Relaxed structures: CdNi2O4

In CdNi2O4, a fraction x of the Cd atoms was replaced by Zn. Every composition used one cell of 14 atoms with 2 of these sites, and the atoms and the lattice relaxed.

CdNi2O4 (I41/amd), spin-polarized, relaxed in PBE (VASP):
{"group": "I4_1/amd", "origin": 2, "cell": {"a": 5.933, "c": 8.97}, "sites": [["Cd", "4a", 0, 0.25, 0.875], ["Ni", "8d", 0, 0, 0.5], ["O", "16h", 0, 0.0397, 0.2727]]}

ZnNi2O4 (Fd-3m), spin-polarized, unstable to distortion according to a learned potential, relaxed in PBE (VASP):
{"group": "Fd-3m", "origin": 2, "cell": {"a": 8.281}, "sites": [["Ni", "16d", 0, 0, 0.5], ["O", "32e", 0.0136, 0.0136, 0.7364], ["Zn", "8a", 0.125, 0.125, 0.125]]}
